Computed properties of Na2MnH6 (Fm-3m)

Na2MnH6 was modelled from K2MnH6 (Fm-3m) by replacing K by Na.

The geometry is from PBEsol (VASP, 520 eV cutoff) under symmetry constraints. Single-point runs followed with the hybrid HSE06 (Quantum ESPRESSO). Values from the machine-learned potential SevenNet-0 follow a separate relaxation.

Computing times, on virtual CPUs of a shared Intel Xeon server
Method | k-points | One run
PBEsol (VASP) | 5×5×5 | not given
r2SCAN (GPAW) | 5×5×5 | 1.6 min on 2 CPUs
mTASK (VASP) | 5×5×5 | not given
HSE06 (Quantum ESPRESSO) | 3×3×3 | not given
RPA@r2SCAN (VASP) | n/a | not given
HSE06+BSE (VASP) | 5×5×5 | not given
SevenNet-0 | n/a | under 1 s on 1 CPU
PBEsol+DMFT (w2dynamics) | 14×14×14 | not given
One run is the wall time to compute the 9-atom cell from scratch, at fixed geometry with those k-points, plus any analysis of its bands, orbitals and charges, which differs between methods. The time of a method with +BSE in its name includes its semilocal bands and screening, but not the run whose gap it borrows. The RPA's time for a cell covers about twenty starts of its program, on the primitive cell and several k-meshes, which count as one run. DMFT's k-points and times are for primitive cells, which can have fewer atoms, and one run covers its bands and all the iterations of its loop.

The HSE06 k-mesh misses a band edge, which was reached by a step of 0.17 eV along the PBEsol bands. The formation energy's elemental references include antiferromagnetic fcc Mn. Bulk Na2MnH6 was computed with parallel spins. At its relaxed geometry under PBEsol, the lower of two antiparallel starts ends within 15 meV per magnetic atom, so the true order is left open.

{"space_group": "Fm-3m (No. 225)", "abc_angstrom": [7.266, 7.266, 7.266], "angles": [90, 90, 90], "sites": [["H", "24e", 0, 0, 0.2251], ["Na", "8c", 0.25, 0.25, 0.25], ["Mn", "4a", 0, 0, 0]]}

At 0 K, PBEsol finds no imaginary vibration at the zone centre, though LDA in the program GPAW finds it unstable, with imaginary vibration at the zone centre (down to 176i cm⁻¹). The RPA's numerical error is about 5 meV per atom in a crystal with a clear gap and 15 in one without (40 in a magnetic metal), or at times three times that, so it doesn't resolve smaller differences. Its formation energies count from magnetic elements whose own energies can be 0.1 to 0.2 eV per atom off. In RPA@r2SCAN (VASP), at the PBEsol geometry and so with some strain energy, this crystal's formation energy from the elements is −0.094 eV/atom.

Band gap (eV): PBEsol gives 1.70, HSE06 gives 4.04
Formation energy (eV/atom): PBEsol gives −0.053, SevenNet-0 gives −0.083
Spin moment per atom (μB): PBEsol gives 0.33, HSE06 gives 0.33
Volume per atom (Å³): PBEsol gives 10.65, SevenNet-0 gives 10.39
Bulk modulus (GPa): PBEsol gives 22

In PBEsol the valence edge is mainly H s and Mn p; the conduction edge is mainly Mn d. Dynamical mean-field theory (PBEsol+DMFT in w2dynamics; U = 6 eV and J = 0.76 eV on Mn d) describes the paramagnet at 600 K. Such results depend on U and J, and a gap is typically 0.6 eV off. The paramagnet is an insulator, whose states are 2% Mn d just below the gap and 96% just above. It has a gap of about 2.4 eV and unscreened d moments of up to 3.2 μB. Excitons were added by the Bethe-Salpeter equation (HSE06+BSE, in VASP), on r2SCAN bands moved rigidly to the gap of HSE06. In tests, such excitons' binding energies lay 10 to 90% above those of published calculations. The ions are held still. In a polar crystal their screening weakens the real binding, at times severalfold if it is well under 1 eV. In a magnet the binding energy is rough, and excitons that flip a spin are left out. HSE06's gap is often 1 to 3 eV too narrow in a wide-gap crystal, and about 1 eV in a thin film, which puts the excitons too low by as much, and an index up to 15% too high. In HSE06+BSE, the lowest direct exciton's binding energy is 2.43 eV and the lowest bright exciton's energy is 2.00 eV. The binding energy counts from the smallest direct gap, and that exciton is dark or weak.